Relaxed structures: CsScHgF6

The amount of O in CsScHgF6 was varied, by putting it in place of one F atom in cells of 27 and 9 atoms. In each cell the atoms and the lattice relaxed.

O substituting for F in CsScHgF6 (P312), 5.56% O, spin-polarized, relaxed in HSE06:
27
Lattice="5.9796 0.0784 6.3268 -2.9205 5.2061 6.3254 -2.9805 -5.1534 6.2522" pbc="T T T"
F -1.68 -3.232 4.268
F 3.651 0.373 4.524
Cs -0.004 -0.03 6.297
F 2.189 3.112 8.112
F -3.63 0.212 8.338
F 2.403 0.196 8.254
F -1.27 1.866 8.311
F 1.663 -3.244 8.422
F -0.946 -2.026 8.397
F 4.802 1.875 8.373
Sc 3.04 1.796 9.333
Hg 0.101 3.61 9.331
Hg -2.981 -1.683 9.426
Hg 3.041 -1.638 9.469
Sc -2.884 1.749 9.477
Sc 0.052 -3.297 9.636
F 1.24 2.094 10.35
F 3.941 3.166 10.524
F -1.718 -3.23 10.602
F -2.314 0.189 10.64
F 3.538 0.313 10.632
F -1.914 3.067 10.624
F 1.029 -1.886 10.652
Cs 0.112 0.266 12.578
Cs 3.056 5.217 12.593
F 2.089 3.175 14.647
O -3.566 0.21 14.676

O substituting for F in CsScHgF6 (P312), 5.56% O, spin-polarized, relaxed in PBEsol:
27
Lattice="5.8685 0.0753 6.2003 -2.8894 5.1838 6.2187 -2.938 -5.1192 6.1414" pbc="T T T"
F -1.623 -3.171 4.252
F 3.54 0.372 4.58
Cs -0.05 -0.053 6.175
F 2.152 3.076 7.851
F 2.303 0.174 8.05
F -1.262 1.887 8.113
F -3.603 0.239 8.156
F 4.726 1.799 8.193
F 1.649 -3.27 8.304
F -0.929 -2.006 8.257
Sc 2.944 1.786 9.1
Hg -2.966 -1.671 9.237
Hg 0.056 3.666 9.151
Hg 2.963 -1.612 9.306
Sc -2.843 1.743 9.306
Sc 0.025 -3.305 9.519
F 1.127 2.102 10.101
F 3.806 3.17 10.305
F -1.772 -3.265 10.417
F 0.996 -1.872 10.518
F -2.308 0.183 10.474
F 3.39 0.339 10.467
F -1.811 3.01 10.483
Cs -5.734 -0.005 12.323
Cs 0.05 0.3 12.336
O -3.351 0.27 14.354
F 2.037 3.192 14.377

O substituting for F in CsScHgF6 (P312), 5.56% O, spin-polarized, relaxed in r2SCAN:
27
Lattice="5.9131 0.0713 6.2664 -2.8679 5.2112 6.2401 -2.9132 -5.1486 6.166" pbc="T T T"
F -1.615 -3.208 4.268
F 3.499 0.332 4.558
Cs 0.017 -0.056 6.192
F 2.182 3.071 7.917
F 2.406 0.153 8.112
F -3.562 0.252 8.208
F -1.191 1.867 8.181
F -3.762 3.135 8.236
F -0.848 -1.971 8.33
F 4.791 1.818 8.281
F 1.705 -3.3 8.385
Hg 0.126 3.669 9.145
Sc 2.996 1.777 9.184
Hg -2.93 -1.662 9.264
Hg 3.039 -1.634 9.389
Sc -2.783 1.752 9.374
Sc 0.07 -3.297 9.574
F 1.194 2.1 10.168
F 3.848 3.186 10.364
F -1.735 -3.238 10.462
F -2.259 0.174 10.531
F -1.778 3.028 10.537
F 1.069 -1.926 10.623
F 3.434 0.335 10.555
Cs 0.151 0.326 12.399
Cs 3.039 5.198 12.424
O -3.429 0.288 14.427

O substituting for F in CsScHgF6 (P312), 16.7% O, spin-polarized, relaxed in HSE06 (doubtful):
9
Lattice="6.0083 0.0613 0.0499 -2.9505 5.1917 0.0757 0.0531 0.122 6.2993" pbc="T T T"
F 2.275 3.097 1.951
O 2.336 0.116 2.101
F 4.793 1.714 2.244
Hg 0.168 3.631 3.078
Sc 3.143 1.891 3.296
F 1.214 2.138 4.144
F 3.993 3.299 4.364
F 3.483 0.441 4.604
Cs 0.051 0.165 6.191

O substituting for F in CsScHgF6 (P312), 16.7% O, spin-polarized, relaxed in PBEsol:
9
Lattice="5.8719 0.0065 0.0294 -2.9311 5.1741 0.0776 0.0299 0.112 6.2003" pbc="T T T"
F 2.227 3.041 1.878
O 2.335 0.107 2.005
F 4.682 1.598 2.199
Hg 0.118 3.638 2.996
Sc 3.033 1.828 3.242
F 1.093 2.119 4.055
F 3.892 3.221 4.323
F 3.285 0.405 4.597
Cs 0.049 0.157 6.088

O substituting for F in CsScHgF6 (P312), 16.7% O, spin-polarized, relaxed in r2SCAN:
9
Lattice="5.8687 -0.0147 0.0745 -2.9474 5.2266 0.0437 0.0771 0.099 6.2054" pbc="T T T"
F 2.262 3.047 1.897
O 2.277 0.091 2.036
F 4.729 1.565 2.271
Hg 0.156 3.659 2.954
Sc 3.055 1.823 3.278
F 1.144 2.17 4.091
F 3.932 3.211 4.349
F 3.267 0.373 4.615
Cs 0.066 0.161 6.041
